Relaxed structures: HfZr2GeO8

In HfZr2GeO8, one Zr atom in 4 (site 1 of 2) was replaced by Sc, Ga or Nb. All runs used one cell of 24 atoms, in which the atoms and the lattice relaxed.

Sc substituting for Zr (site 1 of 2) in HfZr2GeO8 (Pm), 1 in 4, spin-polarized, relaxed in PBEsol:
24
Lattice="-6.2981 -3.9023 -0.0801 6.2981 -3.9023 0.0801 0.1181 -3.9023 9.3645" pbc="T T T"
O -3.161 -3.902 0.95
O 3.211 -3.902 1.005
Ge -3.12 -5.882 1.285
Ge 3.178 -5.825 1.365
O -1.564 -5.827 2.062
O -1.564 -1.977 2.062
O -4.597 -5.868 2.209
O 1.701 -5.838 2.289
Zr 0.019 -5.839 3.271
Zr 0.019 -1.965 3.271
O -0.256 -7.805 3.795
O -0.255 -3.902 3.789
O 0.329 -9.744 5.32
O 0.329 -5.865 5.32
Zr 0.11 -7.805 5.943
Sc 0.121 -3.902 5.95
O -1.534 -7.805 6.982
O -4.663 -7.805 7.118
O 4.789 -7.805 7.084
O 1.656 -7.805 7.151
Hf -3.083 -7.805 8.145
Hf 3.263 -7.805 8.209
O -3.054 -5.853 8.818
O 3.244 -5.854 8.898

Ga substituting for Zr (site 1 of 2) in HfZr2GeO8 (Pm), 1 in 4, spin-polarized, relaxed in PBEsol:
24
Lattice="-6.2497 -3.8779 -0.0712 6.2497 -3.8779 0.0712 0.105 -3.8779 9.284" pbc="T T T"
O -3.216 -3.878 0.892
O 3.282 -3.878 0.98
Ge 3.144 -5.858 1.338
Ge -3.106 -5.775 1.267
O -1.551 -5.781 2.053
O -1.551 -1.974 2.053
O 1.687 -5.727 2.285
O 1.687 -2.028 2.285
Zr 0.01 -5.796 3.267
Zr 0.01 -1.96 3.267
O -0.156 -7.756 3.811
O -0.304 -3.878 3.87
O 0.242 -9.723 5.346
O 0.242 -5.788 5.346
Ga 0.099 -3.878 5.858
Zr 0.111 -7.756 5.952
O -1.394 -3.878 6.92
O 1.593 -3.878 6.935
O -1.525 -7.756 7
O 1.719 -7.756 7.054
Hf -3.159 -7.756 8.022
Hf 3.327 -7.756 8.104
O -3.09 -5.815 8.718
O 3.16 -5.819 8.789

Nb substituting for Zr (site 1 of 2) in HfZr2GeO8 (Pm), 1 in 4, spin-polarized, relaxed in PBEsol:
24
Lattice="-6.2782 -3.9131 -0.0249 6.2782 -3.9131 0.0249 0.0374 -3.9131 9.344" pbc="T T T"
O -3.167 -3.913 0.887
O 3.162 -3.913 0.933
Ge -3.109 -5.853 1.294
Ge 3.17 -5.886 1.318
O -1.576 -5.845 2.13
O -1.576 -1.981 2.13
O -4.593 -5.881 2.225
O 1.685 -5.858 2.25
Zr 0.022 -5.876 3.237
Zr 0.022 -1.95 3.237
O -0.109 -7.826 3.83
O -0.12 -3.913 3.866
O 0.205 -9.794 5.371
O 0.205 -5.859 5.371
Nb -0.026 -3.913 5.911
Zr 0.033 -7.826 5.965
O -1.624 -7.826 6.977
O -1.552 -3.913 6.962
O 1.513 -3.913 7.059
O 1.537 -7.826 7.214
Hf -3.178 -7.826 8.13
Hf 3.168 -7.826 8.208
O -3.1 -5.868 8.785
O 3.178 -5.871 8.81
